Crystal record: Ni5Pd3B4 (Cm)

Ni5Pd3B4 was derived from Pd2B (Pnnm) by replacing 62.5% of the Pd by Ni in an ordered pattern.

We optimised the atoms and lattice with plane-wave r2SCAN in VASP, keeping the symmetry. We then ran the hybrid HSE06 (VASP) and the hybrid HSEsol (VASP) on the result. For comparison we relaxed it with the machine-learned potential MACE-MPA-0.

Computing times, on virtual CPUs of a shared Intel Xeon server
Method | k-points | One run
r2SCAN (VASP) | 7×7×7 | not given
r2SCAN (GPAW) | 7×7×7 | 18 min on 8 CPUs
rSCAN (VASP) | 7×7×7 | not given
HSE06 (VASP) | 6×6×6 | not given
HSEsol (VASP) | 6×6×6 | not given
MACE-MPA-0 | n/a | under 1 s on 1 CPU
One run is the wall time to compute the 12-atom cell from scratch, at fixed geometry with those k-points, plus any analysis of its bands, orbitals and charges, which differs between methods. HSE06 (VASP) takes its exact exchange from every second k-point along each axis. HSEsol (VASP) takes its exact exchange from every second k-point along each axis.

The cell's proportions changed by 38% as it relaxed. The properties listed below are for a state with no moment on Ni. HSE06 tends to make a metal's bands too wide and its moments too large, so a GGA is often nearer to measurement. HSEsol tends to make a metal's bands too wide and its moments too large, so a GGA is often nearer to measurement. HSEsol is HSE06's screened hybrid on PBEsol in place of PBE. The density of states is a broadened average over interpolated bands, and can be 20% or more from the value at the Fermi level itself.

Property | Method and value
Formation energy (eV/atom) | r2SCAN gives −0.175, MACE-MPA-0 gives −0.187
Volume per atom (Å³) | r2SCAN gives 10.51, MACE-MPA-0 gives 10.66
Bulk modulus (GPa) | MACE-MPA-0 gives 186
Density of states within 0.4 eV of E_F (states/eV per atom) | r2SCAN gives 0.43, HSE06 gives 0.29, HSEsol gives 0.29

It has no band gap in r2SCAN. It has none in HSE06 or HSEsol either.

At 0 K, MACE-MPA-0 finds no imaginary vibration in a supercell of 24 atoms.

Monoclinic, Cm (No. 8), with a = 7.930 Å, b = 6.315 Å, c = 6.186 Å, β = 125.5°
B 4b (0.189, 0.257, 0.965), 2a (0.736, 0, 0.548), 2a (0.261, 0, 0.524)
Ni 4b (0.367, 0.243, 0.798), 4b (0.217, 0.263, 0.315), 2a (0.572, 0, 0.707)
Pd 2a (0.404, 0, 0.200), 2a (0.918, 0, 0.174), 2a (0.063, 0, 0.689)